Magnetic moments of CaCoV3O10 (P-1)

The starting structure is that of SrV4O10 (P-1), with the V on one of its sites replaced by Co, and Sr replaced by Ca.

Method
VASP relaxed the atoms and the lattice in PBE+U, with PBE PAW potentials (O, Ca_pv, V_pv, Co), a 520 eV cutoff, Gaussian smearing of 0.05 eV, U = 3.25 eV on V d, U = 3.32 eV on Co d and 4×3×3 k-points along the computed cell's own vectors. r2SCAN was run once at that geometry, with no U, from the same starting spins. The spins are collinear and spin–orbit coupling is left out, so no moment has an orbital part. An atom's moment is the part within a sphere round it, so the atoms' moments needn't add up to the cell's. In a test, such moments on V to Ni lay typically 0.2 to 0.4 μB from measured ordered moments. In a test, a search of spin orders like the one below ended with antiparallel spins for three in four known antiferromagnets, and with parallel ones for seven in eight ferromagnets.

Computing times, on virtual CPUs of a shared Intel Xeon server
Method | k-points | Work | Runs | Total CPU time
PBE+U (VASP) | 4×3×3 | 1 cell of 30 atoms, relaxed | 13 | 17 h
r2SCAN (VASP) | 4×3×3 | 1 cell of 30 atoms, fixed geometry | 1 | 2.6 h
A total includes any relaxation, mostly from another method's geometry, and further runs for band edges, spin states, other properties or references, whose cells and meshes can differ.

The PBE+U formation energy is against the pure elements, each relaxed by the same method but with no U on V or Co. It includes the fitted corrections of Wang et al. (2021) that the Materials Project uses: −0.687 eV for each O, −1.700 eV for each V and −1.638 eV for each Co. In a test on known compounds, such values lay typically 0.05 eV per atom from measured enthalpies, and over 0.18 in one case of ten. It doesn't show whether the crystal is stable against other compounds.

Structure
The crystal is triclinic (P-1). Its 30-atom cell in POSCAR format:
CaCoV3O10
1.0
6.1649 -0.0233 0.0247
2.1827 7.0182 -0.0907
0.3701 -0.2164 9.0531
O Ca V Co
20 2 6 2
Direct
0.9276 0.0032 0.1444
0.927 0.5216 0.1476
0.8337 0.5361 0.6053
0.8165 0.054 0.5855
0.7939 0.3097 0.3497
0.7859 0.7913 0.3643
0.5844 0.1493 0.8504
0.5443 0.5964 0.8567
0.5266 0.6135 0.3817
0.5114 0.1214 0.3508
0.4886 0.8786 0.6492
0.4734 0.3865 0.6183
0.4557 0.4036 0.1433
0.4156 0.8507 0.1496
0.2141 0.2087 0.6357
0.2061 0.6903 0.6503
0.1835 0.946 0.4145
0.1663 0.4639 0.3947
0.073 0.4784 0.8524
0.0724 0.9968 0.8556
0.8432 0.2619 0.9922
0.1568 0.7381 0.0078
0.8761 0.5335 0.3317
0.5479 0.1218 0.6731
0.4521 0.8782 0.3269
0.1239 0.4665 0.6683
0.5327 0.6216 0.6759
0.4673 0.3784 0.3241
0.8727 0.0256 0.3343
0.1273 0.9744 0.6657

Spin moments in μB, in the same order of atoms:
PBE+U: 0.44 0.00 0.00 −0.03 0.04 0.04 0.00 0.00 0.00 0.05 −0.05 0.00 0.00 0.00 −0.04 −0.04 0.03 0.00 0.00 −0.44 0.00 0.00 0.10 −0.03 0.03 −0.10 −0.03 0.03 2.97 −2.97
r2SCAN: 0.50 0.00 0.00 −0.05 0.05 0.05 −0.01 0.00 0.00 0.05 −0.05 0.00 0.00 0.01 −0.05 −0.05 0.05 0.00 0.00 −0.50 0.00 0.00 0.09 0.00 0.00 −0.09 −0.03 0.03 2.90 −2.90

Results
Net spin moment of the 30-atom cell: PBE+U gives 0.00 μB, r2SCAN gives 0.00 μB
Formation energy: PBE+U gives −2.301 eV/atom
Volume: PBE+U gives 13.07 Å³ per atom

In PBE+U the state given has antiparallel spins that cancel, and a gap at the computed k-points. Its spins started with sizes of 4 μB on Co. The crystal was first relaxed from a start with parallel spins, and one other pattern of signs was then tried at that geometry. That lay 19 meV per atom of Co below the first state, so it was relaxed in its turn and is the one given. The first had parallel spins, with a net moment of 8.00 μB for this cell. An order that wasn't tried may lie lower. The same was done from low starting moments on Co, which ended 23 meV per atom higher, with up to 1.9 μB on Co. The relaxation kept the symmetry of the atoms and their starting spins. Any distortions of under 0.02 Å were then averaged out.